Trigonal Mn2InTaO6 from first principles

The starting structure is a calculated one from the Alexandria database (agm004952226).

How was it computed?
Structure relaxed by HSE06 in our DFT code. Also run on that structure: PBEsol+U (VASP; U = 3.9 eV on Mn d, U = 3.32 eV on Co d). Relaxed separately: r2SCAN (our DFT code).

Computing times, on virtual CPUs of a shared AMD EPYC server
Method | k-points | One run
HSE06 (our DFT code) | 5×5×5 | 54 s on 4 CPUs
r2SCAN (our DFT code) | 5×5×5 | 69 s on 1 CPU
PBEsol+U (VASP) | 5×5×5 | not given
r2SCAN+rVV10 (our DFT code) | 5×5×5 | 34 s on 1 CPU
HISS (our DFT code) | 3×3×3 | 69 s on 1 CPU
PBEsol+DMFT (w2dynamics) | 8×8×8 | not given
One run is the wall time to compute the 10-atom cell from scratch, at fixed geometry with those k-points, plus any analysis of its bands, orbitals and charges, which differs between methods. Semilocal runs correct the energies, forces and stresses of HISS (our DFT code) for a coarse k-mesh, and a single run's time leaves them out. DMFT's k-points and times are for primitive cells, which can have fewer atoms, and one run covers its bands and all the iterations of its loop.

The formation energy's elemental references include antiferromagnetic fcc Mn. Bulk Mn2InTaO6 was computed with one antiparallel order, which can lower its symmetry. At its relaxed geometry under PBEsol, the parallel order ends about 90 meV per magnetic atom higher, and no other order was tried.

Where are the atoms?
The crystal is trigonal, R3 (No. 146, hexagonal axes), with a = 5.369 Å, c = 14.233 Å. Its sites are O 9b (0.0383, 0.3330, 0.2798), 9b (0.2954, 0.2803, 0.1185); Mn 3a (0, 0, 0.9998), 3a (0, 0, 0.4963); In 3a (0, 0, 0.7163); Ta 3a (0, 0, 0.2131).

What does the calculation predict?
Property | HSE06 | r2SCAN | PBEsol+U
Band gap (eV) | 3.70 | 2.17 | 2.39
Formation energy (eV/atom) | −2.229 | −2.336 | n/a
Volume per atom (Å³) | 11.84 | 11.81 | n/a
Bulk modulus (GPa) | 178 | 179 | n/a
Harmonic-mean electron mass (m_e) | n/a | n/a | 0.371

In HSE06 the gap is indirect. The hybrid HISS in our DFT code disagrees on the band gap, giving 4.87 eV. PBEsol in our DFT code disagrees on the band gap, giving 1.18 eV. Dynamical mean-field theory (PBEsol+DMFT in w2dynamics; U = 6.8 eV and J = 0.76 eV on Mn d; a static U of 8 eV on O p) describes the paramagnet at 600 K. Such results depend on U and J, and a gap is typically 0.6 eV off. The paramagnet is an insulator, whose states are 60% Mn d just below the gap and 3% just above. It has a gap of about 3.5 eV and unscreened d moments of up to 4.8 μB.

What is known of its stability?
At 0 K, PBEsol in our DFT code finds no imaginary vibration at the zone centre.